Relaxed structures: CoNiSi4

In CoNiSi4, every Si atom was replaced by Al, Ge or Sn. Each began in the structure of CoNiSi4, and the atoms and the lattice relaxed within its symmetry.

CoNiGe4 (P4/nmm), held on the lattice of CoNiSi4, relaxed in PBE (VASP):
{"group": "P4/nmm", "origin": 2, "cell": {"a": 3.798, "c": 10.83}, "sites": [["Co", "2c", 0.25, 0.25, 0.8736], ["Ge", "2a", 0.25, 0.75, 0], ["Ge", "2b", 0.25, 0.75, 0.5], ["Ge", "4f", 0.25, 0.75, 0.2476], ["Ni", "2c", 0.25, 0.25, 0.3757]]}
